Relaxed structures: Zn3In2Ge3N8

In Zn3In2Ge3N8, one N atom in 16 (site 2 of 8) was replaced by C, O or As. All runs used one cell of 32 atoms, in which the atoms and the lattice relaxed.

Zn3In2Ge3N8 (Pm), relaxed in r2SCAN+rVV10:
{"group": "Pm", "cell": {"a": 5.735, "b": 3.226, "c": 10.673, "beta": 91.59}, "sites": [["Ge", "1a", 0.1757, 0, 0.74], ["Ge", "1b", 0.6749, 0.5, 0.2594], ["Ge", "1b", 0.9776, 0.5, 0.5004], ["In", "1a", 0.4926, 0, 0.0003], ["In", "1b", 0.9987, 0.5, 0.9967], ["N", "1a", 0.15, 0, 0.5599], ["N", "1a", 0.1667, 0, 0.076], ["N", "1a", 0.481, 0, 0.7989], ["N", "1a", 0.5207, 0, 0.3054], ["N", "1b", 0.0188, 0.5, 0.7911], ["N", "1b", 0.6753, 0.5, 0.0843], ["N", "1b", 0.681, 0.5, 0.5528], ["N", "1b", 0.9849, 0.5, 0.3264], ["Zn", "1a", 0.1695, 0, 0.2602], ["Zn", "1a", 0.5073, 0, 0.4966], ["Zn", "1b", 0.6587, 0.5, 0.7351]]}

C substituting for N (site 2 of 8) in Zn3In2Ge3N8 (Pm), 1 in 16, relaxed in r2SCAN:
32
Lattice="0 -6.4451 0 -5.7632 3.2225 0.0672 0.127 3.2225 -10.7375" pbc="T T T"
In -2.794 4.834 -10.689
N -4.664 1.611 -9.851
N -4.68 4.834 -9.859
N -1.753 0.003 -9.81
N -1.753 3.22 -9.81
Ge -1.777 0.007 -7.934
Zn -4.698 1.611 -7.878
Ge -1.777 3.216 -7.934
Zn -4.698 4.834 -7.891
N -2.675 -1.611 -7.418
N -2.671 1.611 -7.425
N -0.017 -3.234 -7.251
N -0.017 0.012 -7.251
Ge -0.028 -3.202 -5.371
Zn -2.783 -1.611 -5.369
Ge -0.028 -0.021 -5.371
Zn -2.846 1.611 -5.375
N -1.776 -3.238 -4.783
N -1.776 0.015 -4.783
N -4.856 -1.611 -4.671
C -4.799 1.611 -4.692
Zn -1.936 -3.237 -2.829
Zn -1.936 0.015 -2.829
Ge -4.719 1.611 -2.755
Ge -4.742 -1.611 -2.74
N -2.974 -1.611 -2.144
N -5.639 -0.01 -2.143
N -2.964 1.611 -2.091
N -5.639 3.233 -2.143
In -0.002 -3.228 -0.026
In -2.917 -1.611 0.022
In -0.002 0.005 -0.026

C substituting for N (site 2 of 8) in Zn3In2Ge3N8 (Pm), 1 in 16, relaxed in PBEsol:
32
Lattice="0 -6.4387 0 -5.7449 3.2194 0.0633 0.1194 3.2194 -10.7291" pbc="T T T"
In -2.79 4.829 -10.689
N -1.755 0.003 -9.807
N -4.655 1.61 -9.841
N -1.755 3.217 -9.807
N -4.671 4.829 -9.85
Ge -1.78 0.006 -7.926
Zn -4.691 1.61 -7.875
Ge -1.78 3.213 -7.926
Zn -4.69 4.829 -7.889
N -2.684 -1.61 -7.408
N -2.68 1.61 -7.416
N -0.012 -3.23 -7.25
N -0.012 0.011 -7.25
Ge -0.029 -3.197 -5.364
Zn -2.781 -1.61 -5.365
Ge -0.029 -0.023 -5.364
Zn -2.844 1.61 -5.371
N -1.784 -3.236 -4.78
N -1.784 0.017 -4.78
N -4.831 -1.61 -4.673
C -4.78 1.61 -4.692
Zn -1.928 -3.235 -2.829
Zn -1.928 0.015 -2.829
Ge -4.705 1.61 -2.756
Ge -4.727 -1.61 -2.74
N -2.953 -1.61 -2.143
N -5.634 -0.01 -2.146
N -2.945 1.61 -2.093
N -5.634 3.229 -2.146
In -2.906 -1.61 0.016
In -5.744 -0.006 0.034
In -5.744 3.225 0.034

C substituting for N (site 2 of 8) in Zn3In2Ge3N8 (Pm), 1 in 16, relaxed in r2SCAN+rVV10:
32
Lattice="0 -6.4255 0 -5.7453 3.2128 0.0676 0.1276 3.2128 -10.7167" pbc="T T T"
In -2.785 4.819 -10.67
N -1.747 0.003 -9.789
N -4.649 1.606 -9.829
N -1.747 3.21 -9.789
N -4.666 4.819 -9.837
Ge -1.772 0.006 -7.917
Zn -4.682 1.606 -7.862
Ge -1.772 3.206 -7.917
Zn -4.681 4.819 -7.874
N -2.669 -1.606 -7.401
N -2.665 1.606 -7.409
N -0.014 -3.224 -7.238
N -0.014 0.011 -7.238
Ge -0.026 -3.192 -5.362
Zn -2.781 -1.606 -5.356
Ge -0.026 -0.021 -5.362
Zn -2.838 1.606 -5.365
N -1.771 -3.228 -4.774
N -1.771 0.016 -4.774
N -4.837 -1.606 -4.663
C -4.782 1.606 -4.682
Zn -1.925 -3.228 -2.823
Zn -1.925 0.015 -2.823
Ge -4.726 -1.606 -2.736
Ge -4.703 1.606 -2.749
N -2.961 -1.606 -2.14
N -5.623 -0.01 -2.14
N -2.951 1.606 -2.087
N -5.623 3.223 -2.14
In -0.004 -3.218 -0.029
In -2.908 -1.606 0.019
In -0.004 0.006 -0.029

O substituting for N (site 2 of 8) in Zn3In2Ge3N8 (Pm), 1 in 16, relaxed in r2SCAN:
32
Lattice="0 -6.5294 0 -5.7626 3.2647 0.0698 0.1317 3.2647 -10.7425" pbc="T T T"
In -2.78 4.897 -10.703
N -4.685 1.632 -9.863
N -4.684 4.897 -9.89
N -1.768 0.004 -9.81
N -1.768 3.26 -9.81
Ge -1.793 -0.004 -7.946
Zn -4.696 1.632 -7.892
Ge -1.793 3.269 -7.946
Zn -4.69 4.897 -7.919
N -2.675 -1.632 -7.426
N -2.677 1.632 -7.416
N -0.011 -3.271 -7.242
N -0.011 0.006 -7.242
Ge -0.077 -3.324 -5.389
Zn -2.756 -1.632 -5.388
Ge -0.077 0.059 -5.389
Zn -2.653 1.632 -5.403
N -1.772 -3.252 -4.77
N -1.772 -0.013 -4.77
N -4.839 -1.632 -4.676
O -4.873 1.632 -4.637
Zn -1.927 -3.256 -2.802
Zn -1.927 -0.009 -2.802
Ge -4.715 -1.632 -2.73
Ge -4.713 1.632 -2.666
N -5.622 0.003 -2.178
N -5.622 3.261 -2.178
N -2.967 -1.632 -2.13
N -2.953 1.632 -2.137
In -0.012 -3.271 -0.025
In -2.926 -1.632 0.036
In -0.012 0.006 -0.025

O substituting for N (site 2 of 8) in Zn3In2Ge3N8 (Pm), 1 in 16, relaxed in PBEsol:
32
Lattice="0 -6.5304 0 -5.7386 3.2652 0.0633 0.1192 3.2652 -10.7311" pbc="T T T"
In -2.781 4.898 -10.697
N -4.681 1.633 -9.853
N -4.68 4.898 -9.88
N -1.776 0.005 -9.808
N -1.776 3.26 -9.808
Ge -1.8 -0.003 -7.939
Zn -4.691 1.633 -7.888
Ge -1.8 3.268 -7.939
Zn -4.686 4.898 -7.916
N -2.686 -1.633 -7.418
N -2.687 1.633 -7.406
N -0.012 -3.272 -7.243
N -0.012 0.007 -7.243
Ge -0.079 -3.323 -5.381
Zn -2.754 -1.633 -5.387
Ge -0.079 0.058 -5.381
Zn -2.644 1.633 -5.4
N -1.783 -3.25 -4.763
N -1.783 -0.015 -4.763
N -4.812 -1.633 -4.68
O -4.836 1.633 -4.642
Zn -1.919 -3.257 -2.799
Zn -1.919 -0.009 -2.799
Ge -4.696 -1.633 -2.73
Ge -4.69 1.633 -2.665
N -5.611 0.003 -2.18
N -5.611 3.263 -2.18
N -2.942 -1.633 -2.129
N -2.924 1.633 -2.133
In -0.009 -3.271 -0.028
In -2.914 -1.633 0.029
In -0.009 0.006 -0.028

O substituting for N (site 2 of 8) in Zn3In2Ge3N8 (Pm), 1 in 16, relaxed in r2SCAN+rVV10:
32
Lattice="0 -6.5092 0 -5.7411 3.2546 0.0694 0.1309 3.2546 -10.7203" pbc="T T T"
In -2.77 4.882 -10.683
N -4.669 4.882 -9.869
N -1.763 0.005 -9.787
N -4.67 1.627 -9.841
N -1.763 3.25 -9.787
Ge -1.79 -0.003 -7.927
Zn -4.68 1.627 -7.875
Ge -1.79 3.258 -7.927
Zn -4.674 4.882 -7.903
N -2.669 -1.627 -7.408
N -2.671 1.627 -7.397
N -0.01 -3.261 -7.228
N -0.01 0.006 -7.228
Ge -0.075 -3.313 -5.378
Zn -2.754 -1.627 -5.375
Ge -0.075 0.058 -5.378
Zn -2.657 1.627 -5.387
N -1.768 -3.241 -4.759
N -1.768 -0.013 -4.759
N -4.817 -1.627 -4.668
O -4.847 1.627 -4.632
Zn -1.914 -3.245 -2.795
Zn -1.914 -0.009 -2.795
Ge -4.695 -1.627 -2.726
Ge -4.691 1.627 -2.663
N -5.6 0.004 -2.177
N -5.6 3.251 -2.177
N -2.95 -1.627 -2.125
N -2.935 1.627 -2.133
In -0.015 -3.261 -0.029
In -2.915 -1.627 0.034
In -0.015 0.006 -0.029

As substituting for N (site 2 of 8) in Zn3In2Ge3N8 (Pm), 1 in 16, relaxed in r2SCAN:
32
Lattice="0 -6.5753 0 -5.882 3.2877 0.0547 0.105 3.2877 -10.8604" pbc="T T T"
In 0.102 -3.263 -10.82
In 0.102 -0.024 -10.82
In -2.868 -1.644 -10.748
N -1.829 0.021 -9.957
N -4.776 1.644 -9.957
N -1.829 3.267 -9.957
N -4.811 4.931 -10.015
Ge -1.853 0.012 -8.089
Ge -1.853 3.276 -8.089
Zn -4.832 1.644 -7.976
Zn -4.827 4.931 -8.033
N -2.752 -1.644 -7.557
N -2.739 1.644 -7.593
N -0.088 -3.328 -7.38
N -0.088 0.04 -7.38
Zn -2.542 1.644 -5.594
Ge -0.149 -3.407 -5.494
Zn -2.765 -1.644 -5.487
Ge -0.149 0.119 -5.494
N -1.824 -3.273 -4.828
N -1.824 -0.015 -4.828
As -4.685 1.644 -4.805
N -5.051 -1.644 -4.729
Zn -2.016 -3.298 -2.85
Ge -4.877 -1.644 -2.759
Zn -2.016 0.01 -2.85
Ge -4.806 1.644 -2.495
N -3.094 -1.644 -2.194
N -5.777 -0.019 -2.102
N -5.777 3.307 -2.102
N -3.005 1.644 -2.02
In -3.002 -1.644 -0.005

As substituting for N (site 2 of 8) in Zn3In2Ge3N8 (Pm), 1 in 16, relaxed in PBEsol:
32
Lattice="0 -6.5707 0 -5.8537 3.2853 0.0488 0.0935 3.2853 -10.8543" pbc="T T T"
In 0.093 -3.259 -10.818
In -2.862 -1.643 -10.756
In 0.093 -0.026 -10.818
N -1.835 0.021 -9.957
N -1.835 3.265 -9.957
N -4.8 4.928 -10.014
N -4.765 1.643 -9.948
Ge -1.859 0.008 -8.084
Ge -1.859 3.277 -8.084
Zn -4.822 1.643 -7.973
Zn -4.817 4.928 -8.038
N -2.748 1.643 -7.584
N -2.765 -1.643 -7.546
N -0.087 -3.323 -7.382
N -0.087 0.038 -7.382
Zn -2.505 1.643 -5.598
Ge -0.149 -3.399 -5.491
Zn -2.784 -1.643 -5.48
Ge -0.149 0.114 -5.491
N -1.831 -3.263 -4.821
N -1.831 -0.022 -4.821
As -4.642 1.643 -4.81
N -5.007 -1.643 -4.737
Zn -2.002 -3.295 -2.844
Ge -4.854 -1.643 -2.761
Zn -2.002 0.01 -2.844
Ge -4.791 1.643 -2.497
N -3.066 -1.643 -2.192
N -5.769 -0.022 -2.108
N -5.769 3.307 -2.108
N -2.982 1.643 -2.028
In -2.987 -1.643 -0.012

As substituting for N (site 2 of 8) in Zn3In2Ge3N8 (Pm), 1 in 16, relaxed in r2SCAN+rVV10:
32
Lattice="0 -6.5545 0 -5.8588 3.2773 0.0538 0.103 3.2773 -10.8386" pbc="T T T"
In 0.097 -3.251 -10.801
In 0.097 -0.026 -10.801
In -2.859 -1.639 -10.729
N -4.796 4.916 -9.995
N -1.826 0.021 -9.935
N -4.758 1.639 -9.935
N -1.826 3.256 -9.935
Ge -1.85 0.01 -8.071
Ge -1.85 3.267 -8.071
Zn -4.814 1.639 -7.959
Zn -4.809 4.916 -8.017
N -2.734 1.639 -7.577
N -2.748 -1.639 -7.539
N -0.087 -3.316 -7.367
N -0.087 0.039 -7.367
Zn -2.525 1.639 -5.584
Ge -0.146 -3.392 -5.485
Zn -2.781 -1.639 -5.468
Ge -0.146 0.115 -5.485
N -1.818 -3.259 -4.816
N -1.818 -0.019 -4.816
As -4.658 1.639 -4.795
N -5.019 -1.639 -4.725
Zn -2.001 -3.288 -2.842
Ge -4.856 -1.639 -2.757
Zn -2.001 0.01 -2.842
Ge -4.788 1.639 -2.491
N -3.077 -1.639 -2.191
N -5.758 -0.021 -2.101
N -5.758 3.298 -2.101
N -2.989 1.639 -2.017
In -2.989 -1.639 -0.01
